Relaxed structures: HfZrTi2O8

In HfZrTi2O8, a fraction x of the Ti atoms was replaced by Si. Every composition used one cell of 12 atoms with 2 of these sites, and the atoms and the lattice relaxed.

HfZrSi2O8 (P2), unstable to distortion according to a learned potential, relaxed in PBEsol (VASP):
{"group": "P2", "cell": {"a": 5.28, "b": 5.344, "c": 5.328, "beta": 117.52}, "sites": [["Hf", "1d", 0.5, 0.7648, 0.5], ["O", "2e", 0.1857, 0.2297, 0.9036], ["O", "2e", 0.1897, 0.019, 0.4085], ["O", "2e", 0.2651, 0.4796, 0.5605], ["O", "2e", 0.2661, 0.7726, 0.0644], ["Si", "1a", 0, 0.0046, 0], ["Si", "1b", 0, 0.244, 0.5], ["Zr", "1c", 0.5, 0.485, 0]]}
